Relaxed structures: FeCo8Ni3

Films of FeCo8Ni3 with (10-10) faces were cut to different thicknesses. Each has the bulk's composition, and bare surfaces. Indices refer to the conventional cell of the ordered crystal (P-31m). On the hexagonal axes of the simpler crystal in which Fe and Co aren't told apart, (10-10) is of the type {11-20}. The in-plane lattice was held at the bulk's, and all atoms relaxed.

FeCo8Ni3 (P-31m), spin-polarized, relaxed in PBEsol:
{"group": "P-31m", "cell": {"a": 4.258, "c": 8.003}, "sites": [["Co", "2c", "1/3", "2/3", 0], ["Co", "6k", 0, 0.334, 0.2493], ["Fe", "1a", 0, 0, 0], ["Ni", "1b", 0, 0, 0.5], ["Ni", "2d", "1/3", "2/3", 0.5]]}

The (10-10) surface of FeCo8Ni3 (P-31m), 3.7 Å film, spin-polarized, relaxed in r2SCAN:
12
Lattice="4.2924 0 0 0 8.0949 0 0 0 15.4633" pbc="T T F"
Co 0 0 6.598
Co 1.449 2.024 6.589
Ni 0 4.047 6.588
Co 2.844 6.071 6.589
Fe 2.146 0 7.732
Co 3.641 2.049 7.732
Ni 2.146 4.047 7.732
Co 0.652 6.046 7.732
Co 0 0 8.866
Co 1.449 2.024 8.875
Ni 0 4.047 8.875
Co 2.844 6.071 8.875

The (10-10) surface of FeCo8Ni3 (P-31m), 3.7 Å film, spin-polarized, relaxed in PBEsol:
12
Lattice="4.2578 0 0 0 8.0025 0 0 0 15.4633" pbc="T T F"
Co 0 0 6.609
Co 1.403 1.986 6.594
Ni 0 4.001 6.587
Co 2.854 6.017 6.594
Fe 2.129 0 7.732
Co 3.555 2.019 7.732
Ni 2.129 4.001 7.732
Co 0.703 5.983 7.732
Co 0 0 8.855
Co 1.403 1.986 8.869
Ni 0 4.001 8.876
Co 2.854 6.017 8.869

The (10-10) surface of FeCo8Ni3 (P-31m), 7.4 Å film, spin-polarized, relaxed in r2SCAN:
24
Lattice="4.2924 0 0 0 8.0949 0 0 0 19.1507" pbc="T T F"
Co 0 0 6.626
Co 1.435 2.041 6.563
Ni 0 4.047 6.61
Co 2.858 6.054 6.563
Fe 2.146 0 7.671
Co 3.616 2.03 7.655
Ni 2.146 4.047 7.73
Co 0.677 6.065 7.655
Co 0 0 8.975
Co 1.454 2.008 8.96
Ni 0 4.047 8.956
Co 2.838 6.087 8.96
Co 2.146 0 10.176
Co 3.6 2.008 10.191
Ni 2.146 4.047 10.194
Co 0.692 6.087 10.191
Ni 0 4.047 11.42
Fe 0 0 11.48
Co 1.469 2.03 11.496
Co 2.823 6.065 11.496
Co 2.146 0 12.524
Ni 2.146 4.047 12.541
Co 3.581 2.041 12.588
Co 0.712 6.054 12.588

The (10-10) surface of FeCo8Ni3 (P-31m), 7.4 Å film, spin-polarized, relaxed in PBEsol:
24
Lattice="4.2578 0 0 0 8.0025 0 0 0 19.1507" pbc="T T F"
Co 0 0 6.623
Co 1.391 1.995 6.594
Ni 0 4.001 6.619
Co 2.867 6.008 6.594
Fe 2.129 0 7.689
Co 3.547 1.997 7.68
Ni 2.129 4.001 7.736
Co 0.711 6.005 7.68
Co 0 0 8.965
Co 1.419 1.987 8.964
Ni 0 4.001 8.97
Co 2.839 6.016 8.964
Co 2.129 0 10.186
Co 3.548 1.987 10.186
Ni 2.129 4.001 10.181
Co 0.71 6.016 10.186
Ni 0 4.001 11.415
Fe 0 0 11.462
Co 1.418 1.997 11.47
Co 2.84 6.005 11.47
Co 2.129 0 12.528
Ni 2.129 4.001 12.532
Co 3.52 1.995 12.557
Co 0.738 6.008 12.557

The (10-10) surface of FeCo8Ni3 (P-31m), 11.1 Å film, spin-polarized, relaxed in r2SCAN:
36
Lattice="4.2924 0 0 0 8.0949 0 0 0 22.8382" pbc="T T F"
Co 1.439 2.05 6.541
Co 2.853 6.045 6.541
Co 0 0 6.618
Ni 0 4.047 6.594
Fe 2.146 0 7.647
Co 3.619 2.044 7.634
Co 0.673 6.051 7.634
Ni 2.146 4.047 7.718
Co 1.451 2.011 8.936
Co 2.841 6.084 8.936
Co 0 0 8.953
Ni 0 4.047 8.964
Co 2.146 0 10.172
Co 3.58 2.013 10.168
Ni 2.146 4.047 10.196
Co 0.712 6.082 10.168
Fe 0 0 11.419
Co 1.446 2.015 11.419
Ni 0 4.047 11.419
Co 2.846 6.08 11.419
Ni 2.146 4.047 12.642
Co 2.146 0 12.666
Co 3.58 2.013 12.67
Co 0.712 6.082 12.67
Co 0 0 13.885
Co 1.451 2.011 13.902
Ni 0 4.047 13.874
Co 2.841 6.084 13.902
Ni 2.146 4.047 15.12
Fe 2.146 0 15.192
Co 3.619 2.044 15.204
Co 0.673 6.051 15.204
Co 0 0 16.221
Ni 0 4.047 16.244
Co 1.439 2.05 16.297
Co 2.853 6.045 16.297

The (10-10) surface of FeCo8Ni3 (P-31m), 11.1 Å film, spin-polarized, relaxed in PBEsol:
36
Lattice="4.2578 0 0 0 8.0025 0 0 0 22.8382" pbc="T T F"
Co 0 0 6.621
Co 1.397 1.994 6.586
Ni 0 4.001 6.623
Co 2.861 6.009 6.586
Fe 2.129 0 7.692
Co 3.55 1.997 7.682
Ni 2.129 4.001 7.732
Co 0.708 6.006 7.682
Co 0 0 8.968
Co 1.421 1.991 8.961
Ni 0 4.001 8.985
Co 2.837 6.011 8.961
Co 2.129 0 10.184
Co 3.543 1.99 10.183
Ni 2.129 4.001 10.201
Co 0.715 6.012 10.183
Fe 0 0 11.419
Co 1.424 1.993 11.419
Ni 0 4.001 11.419
Co 2.834 6.009 11.419
Ni 2.129 4.001 12.637
Co 2.129 0 12.654
Co 3.543 1.99 12.656
Co 0.715 6.012 12.656
Co 0 0 13.87
Co 1.421 1.991 13.877
Ni 0 4.001 13.853
Co 2.837 6.011 13.877
Fe 2.129 0 15.146
Ni 2.129 4.001 15.106
Co 3.55 1.997 15.156
Co 0.708 6.006 15.156
Co 0 0 16.217
Ni 0 4.001 16.215
Co 1.397 1.994 16.252
Co 2.861 6.009 16.252
